Computed properties of Li2PbPH (Cmcm)

Li2PbPH was built from Li2SrAsH (Cmcm) by replacing As by P, then replacing Sr by Pb.

Method
We optimised the atoms and lattice with plane-wave r2SCAN in VASP, keeping the symmetry. For comparison we relaxed it with PBEsol (VASP) and the machine-learned potential SevenNet-0.

Computing times, on virtual CPUs of a shared Intel Xeon server
Method | k-points | One run
r2SCAN (VASP) | 8×8×4 | not given
r2SCAN (GPAW) | 8×8×4 | 6.8 min on 4 CPUs
PBEsol (VASP) | 8×8×4 | not given
r2SCAN+rVV10 (VASP) | 8×8×4 | not given
HLE17 (VASP) | 8×8×4 | not given
HSE06 (VASP) | 8×8×4 | not given
HSEsol (VASP) | 4×4×2 | not given
SevenNet-0 | n/a | under 1 s on 1 CPU
One run is the wall time to compute the 10-atom cell from scratch, at fixed geometry with those k-points, plus any analysis of its bands, orbitals and charges, which differs between methods. HSE06 (VASP) takes its exact exchange from every second k-point along each axis.

A machine-learned potential finds that this structure, once disturbed, distorts and gains at least 12 meV per atom. The formation energy's elemental references include orthorhombic P. The density of states is a broadened average over interpolated bands, and can be 20% or more from the value at the Fermi level itself.

Structure
The crystal is orthorhombic (Cmcm). Its primitive cell in fractional coordinates:
a, b, c = 5.932, 5.932, 7.039 Å; α, β, γ = 90°, 90°, 138.74°
H 0 0 0
H 0 0 0.5
Li 0.8312 0.1688 0.0528
Li 0.1688 0.8312 0.9472
Li 0.1688 0.8312 0.5528
Li 0.8312 0.1688 0.4472
P 0.2963 0.7037 0.25
P 0.7037 0.2963 0.75
Pb 0.5345 0.4655 0.25
Pb 0.4655 0.5345 0.75

Properties
Method | Formation energy (eV/atom) | Volume per atom (Å³) | Density of states at E_F (states/eV per atom)
r2SCAN | −0.297 | 16.33 | 0.07
PBEsol | −0.244 | 15.30 | 0.18
SevenNet-0 | −0.227 | 16.20 | n/a

It has no band gap in r2SCAN, and the states at the Fermi level are mainly P p and Pb p. It has none in HSE06 either.

Stability
At 0 K, SevenNet-0 finds it unstable, with imaginary vibration at the zone centre (down to 534i cm⁻¹).